Relaxed structures: SnSiO4

One point defect at a time was put into SnSiO4: Si vacancy; Sn vacancy; Si-on-Sn antisite. The perfect cell has 36 atoms. Its lattice was held, and the atoms relaxed.

A neutral Si vacancy in SnSiO4 (I41/amd), 36-atom cell, spin-polarized, relaxed in PBE (VASP):
{"group": "I-4m2", "cell": {"a": 6.569, "c": 18.372}, "sites": [["O", "8i", 0, 0.1838, 0.608], ["O", "8i", 0, 0.1867, 0.2713], ["O", "8i", 0, 0.1918, 0.9394], ["O", "8i", 0, 0.3122, 0.8087], ["O", "8i", 0, 0.3128, 0.4789], ["O", "8i", 0, 0.3144, 0.1403], ["Si", "2d", 0, 0.5, 0.75], ["Si", "4e", 0, 0, 0.3312], ["Si", "4f", 0, 0.5, 0.08], ["Sn", "2b", 0, 0, 0.5], ["Sn", "2c", 0, 0.5, 0.25], ["Sn", "4e", 0, 0, 0.1616], ["Sn", "4f", 0, 0.5, 0.5874]]}

A neutral Sn vacancy in SnSiO4 (I41/amd), 36-atom cell, spin-polarized, relaxed in PBE (VASP):
{"group": "I-4m2", "cell": {"a": 6.569, "c": 18.372}, "sites": [["O", "8i", 0, 0.1835, 0.5613], ["O", "8i", 0, 0.1852, 0.227], ["O", "8i", 0, 0.1973, 0.8864], ["O", "8i", 0, 0.3132, 0.6904], ["O", "8i", 0, 0.3146, 0.3538], ["O", "8i", 0, 0.3266, 0.0229], ["Si", "2b", 0, 0, 0.5], ["Si", "2d", 0, 0.5, 0.75], ["Si", "4e", 0, 0, 0.166], ["Si", "4f", 0, 0.5, 0.0868], ["Sn", "2c", 0, 0.5, 0.25], ["Sn", "4e", 0, 0, 0.3331], ["Sn", "4f", 0, 0.5, 0.5796]]}

A neutral Si-on-Sn antisite in SnSiO4 (I41/amd), 36-atom cell, relaxed in PBE (VASP):
36
Lattice="0 6.5686 0 6.5686 0 0 3.2843 -3.2843 -9.1858" pbc="T T T"
Si 6.577 -0.024 -9.181
O 5.455 3.24 -8.813
Si 3.084 2.852 -8.619
O 8.012 3.177 -8.625
O 5.374 -0.026 -8.052
O 7.812 -0.018 -8.097
Si 6.633 3.229 -7.672
Sn 3.299 -0.268 -7.626
O 3.395 -2.388 -7.405
O 3.322 1.898 -7.199
O 6.603 -2.109 -6.562
O 6.582 2.02 -6.575
Sn 6.549 -0.012 -6.107
Si 3.331 3.157 -6.056
O 2.064 -0.148 -5.766
O 4.445 -0.164 -5.75
O 2.07 3.291 -5.066
O 4.537 3.288 -5.007
Si 3.243 -0.038 -4.606
Sn 6.591 3.355 -4.561
O 6.514 -1.122 -4.202
O 6.485 1.298 -4.214
O 3.23 1.274 -3.64
O 3.213 -1.235 -3.493
Si 6.458 0.115 -3.028
Sn 3.298 3.289 -2.994
O 1.21 3.451 -2.643
O 5.362 3.453 -2.61
O 5.155 0.109 -2.072
O 1.2 0.172 -2.101
Sn 3.145 -0.005 -1.605
Si 6.578 3.561 -1.496
O 3.287 2.064 -1.139
O 3.284 4.495 -1.086
O 6.596 4.932 -0.521
O 6.601 2.384 -0.383
